Relaxed structures: CaY2Cu6

Films of CaY2Cu6 with (10-10) faces were cut to different thicknesses. Each has the bulk's composition, and bare surfaces. Indices refer to the conventional cell of the ordered crystal (P6/mmm). On the hexagonal axes of the simpler crystal in which Ca and Y aren't told apart, (10-10) is of the type {11-20}. The in-plane lattice was held at the bulk's, and all atoms relaxed.

CaY2Cu6 (P6/mmm), relaxed in PBEsol:
{"group": "P6/mmm", "cell": {"a": 7.245, "c": 3.548}, "sites": [["Ca", "1a", 0, 0, 0], ["Cu", "6k", 0, 0.3348, 0.5], ["Y", "2c", "1/3", "2/3", 0]]}

The (10-10) surface of CaY2Cu6 (P6/mmm), 6.3 Å film, relaxed in r2SCAN:
9
Lattice="3.6324 0 0 0 7.2718 0 0 0 17.201" pbc="T T F"
Cu 1.816 2.412 6.493
Cu 1.816 4.86 6.493
Y 0 0 6.719
Cu 1.816 1.226 8.601
Ca 0 3.636 8.601
Cu 1.816 6.046 8.601
Y 0 0 10.482
Cu 1.816 2.412 10.708
Cu 1.816 4.86 10.708

The (10-10) surface of CaY2Cu6 (P6/mmm), 6.3 Å film, relaxed in PBEsol:
9
Lattice="3.5482 0 0 0 7.2445 0 0 0 17.201" pbc="T T F"
Cu 1.774 2.4 6.494
Cu 1.774 4.845 6.494
Y 0 0 6.72
Cu 1.774 1.218 8.601
Ca 0 3.622 8.601
Cu 1.774 6.026 8.601
Y 0 0 10.481
Cu 1.774 2.4 10.707
Cu 1.774 4.845 10.707

The (10-10) surface of CaY2Cu6 (P6/mmm), 12.5 Å film, relaxed in r2SCAN:
18
Lattice="3.6324 0 0 0 7.2718 0 0 0 23.4749" pbc="T T F"
Cu 1.816 2.404 6.487
Cu 1.816 4.868 6.487
Y 0 0 6.74
Cu 1.816 1.224 8.592
Ca 0 3.636 8.562
Cu 1.816 6.048 8.592
Y 0 0 10.644
Cu 1.816 2.429 10.71
Cu 1.816 4.843 10.71
Cu 1.816 1.207 12.765
Y 0 3.636 12.831
Cu 1.816 6.065 12.765
Ca 0 0 14.913
Cu 1.816 2.412 14.883
Cu 1.816 4.86 14.883
Y 0 3.636 16.735
Cu 1.816 1.232 16.988
Cu 1.816 6.04 16.988

The (10-10) surface of CaY2Cu6 (P6/mmm), 12.5 Å film, relaxed in PBEsol:
18
Lattice="3.5482 0 0 0 7.2445 0 0 0 23.4749" pbc="T T F"
Cu 1.774 2.392 6.495
Cu 1.774 4.853 6.495
Y 0 0 6.752
Cu 1.774 1.218 8.603
Ca 0 3.622 8.563
Cu 1.774 6.026 8.603
Y 0 0 10.655
Cu 1.774 2.419 10.712
Cu 1.774 4.826 10.712
Cu 1.774 1.204 12.763
Y 0 3.622 12.82
Cu 1.774 6.041 12.763
Ca 0 0 14.912
Cu 1.774 2.404 14.872
Cu 1.774 4.84 14.872
Y 0 3.622 16.723
Cu 1.774 1.231 16.98
Cu 1.774 6.014 16.98

The (10-10) surface of CaY2Cu6 (P6/mmm), 18.8 Å film, relaxed in r2SCAN:
27
Lattice="3.6324 0 0 0 7.2718 0 0 0 29.7489" pbc="T T F"
Cu 1.816 2.405 6.477
Cu 1.816 4.867 6.477
Y 0 0 6.721
Cu 1.816 1.22 8.579
Ca 0 3.636 8.556
Cu 1.816 6.052 8.579
Y 0 0 10.65
Cu 1.816 2.428 10.686
Cu 1.816 4.844 10.686
Cu 1.816 1.216 12.752
Y 0 3.636 12.802
Cu 1.816 6.056 12.752
Ca 0 0 14.874
Cu 1.816 2.43 14.874
Cu 1.816 4.842 14.874
Y 0 3.636 16.947
Cu 1.816 1.216 16.997
Cu 1.816 6.056 16.997
Y 0 0 19.099
Cu 1.816 2.428 19.063
Cu 1.816 4.844 19.063
Cu 1.816 1.22 21.17
Ca 0 3.636 21.193
Cu 1.816 6.052 21.17
Y 0 0 23.028
Cu 1.816 2.405 23.272
Cu 1.816 4.867 23.272

The (10-10) surface of CaY2Cu6 (P6/mmm), 18.8 Å film, relaxed in PBEsol:
27
Lattice="3.5482 0 0 0 7.2445 0 0 0 29.7489" pbc="T T F"
Cu 1.774 2.393 6.498
Cu 1.774 4.852 6.498
Y 0 0 6.748
Cu 1.774 1.214 8.605
Ca 0 3.622 8.571
Cu 1.774 6.031 8.605
Y 0 0 10.673
Cu 1.774 2.418 10.701
Cu 1.774 4.826 10.701
Cu 1.774 1.212 12.763
Y 0 3.622 12.806
Cu 1.774 6.033 12.763
Ca 0 0 14.874
Cu 1.774 2.422 14.874
Cu 1.774 4.823 14.874
Y 0 3.622 16.943
Cu 1.774 1.212 16.986
Cu 1.774 6.033 16.986
Cu 1.774 2.418 19.048
Cu 1.774 4.826 19.048
Y 0 0 19.076
Cu 1.774 1.214 21.144
Cu 1.774 6.031 21.144
Ca 0 3.622 21.178
Y 0 0 23.001
Cu 1.774 2.393 23.25
Cu 1.774 4.852 23.25
